Relaxed structures: Zr9Pd11

In Zr9Pd11 at 4 GPa, every Zr atom was replaced by Sc or Hf. Each began in the structure of Zr9Pd11, and the atoms and the lattice relaxed at 4 GPa within its symmetry.

Sc9Pd11 (I4/m), at 4 GPa, relaxed in r2SCAN (VASP):
{"group": "I4/m", "cell": {"a": 10.099, "c": 6.679}, "sites": [["Pd", "2b", 0, 0, 0.5], ["Pd", "4d", 0, 0.5, 0.25], ["Pd", "16i", 0.1063, 0.209, 0.2242], ["Sc", "2a", 0, 0, 0], ["Sc", "8h", 0.0895, 0.7311, 0.5], ["Sc", "8h", 0.0954, 0.6921, 0]]}

Sc9Pd11 (I4/m), at 4 GPa, relaxed in PBEsol (VASP):
{"group": "I4/m", "cell": {"a": 10.003, "c": 6.621}, "sites": [["Pd", "2b", 0, 0, 0.5], ["Pd", "4d", 0, 0.5, 0.25], ["Pd", "16i", 0.1061, 0.2085, 0.2245], ["Sc", "2a", 0, 0, 0], ["Sc", "8h", 0.0892, 0.7304, 0.5], ["Sc", "8h", 0.096, 0.6923, 0]]}

Hf9Pd11 (I4/m), at 4 GPa, relaxed in r2SCAN (VASP):
{"group": "I4/m", "cell": {"a": 10.177, "c": 6.728}, "sites": [["Hf", "2a", 0, 0, 0], ["Hf", "8h", 0.0857, 0.7407, 0.5], ["Hf", "8h", 0.0955, 0.6918, 0], ["Pd", "2b", 0, 0, 0.5], ["Pd", "4d", 0, 0.5, 0.25], ["Pd", "16i", 0.112, 0.2216, 0.2129]]}

Hf9Pd11 (I4/m), at 4 GPa, relaxed in PBEsol (VASP):
{"group": "I4/m", "cell": {"a": 10.104, "c": 6.68}, "sites": [["Hf", "2a", 0, 0, 0], ["Hf", "8h", 0.0848, 0.7386, 0.5], ["Hf", "8h", 0.0961, 0.6926, 0], ["Pd", "2b", 0, 0, 0.5], ["Pd", "4d", 0, 0.5, 0.25], ["Pd", "16i", 0.1115, 0.2207, 0.2142]]}
